Computed properties of Mn2NCl (P3m1)

This crystal was derived from Co2NBr (P3m1; itself made from ZnO by substitution) by replacing Br by Cl, then replacing Co by Mn.

Method
Structure relaxed by PBEsol in the program VASP. Also run on that structure: MS2 (VASP). Relaxed separately: the machine-learned potential PET-OMat-S.

Computing times, on virtual CPUs of a shared server
Method | k-points | One run
PBEsol (VASP) | 13×13×6 | 5.1 min on 1 CPU
MS2 (VASP) | 13×13×6 | 17 min on 2 CPUs
PET-OMat-S | n/a | under 1 s on 1 CPU
One run is the wall time to compute the 4-atom cell from scratch, at fixed geometry with those k-points, plus any analysis of its bands, orbitals and charges, which differs between methods.

The formation energy's elemental references include antiferromagnetic fcc Mn. Bulk Mn2NCl was computed with parallel spins. At its relaxed geometry under PBEsol, one antiparallel start ends about 135 meV per magnetic atom higher, and no other order was tried.

Structure
The crystal is trigonal (P3m1). Its primitive cell in JSON:
{"lattice_angstrom": [[3.1396, 0.0, 0.0], [-1.5698, 2.7189, 0.0], [0.0, 0.0, 5.8683]], "species": ["N", "Mn", "Mn", "Cl"], "fractional": [[0.6667, 0.3333, 0.4089], [0.0, 0.0, 0.427], [0.6667, 0.3333, 0.0989], [0.0, 0.0, 0.8259]]}

Properties
Property | PBEsol | PET-OMat-S | MS2
Formation energy (eV/atom) | −0.415 | −0.390 | n/a
Spin moment per atom (μB) | 0.69 | n/a | 0.99
Volume per atom (Å³) | 12.52 | 13.70 | n/a
Bulk modulus (GPa) | n/a | 117 | n/a

It has no band gap in PBEsol, and the states at the Fermi level are mainly Mn d. In GPAW, PBEsol gives a formation energy of −0.347 eV/atom.

Stability
At 0 K, PET-OMat-S finds it unstable, with imaginary vibration in a supercell of 16 atoms (down to 41i cm⁻¹).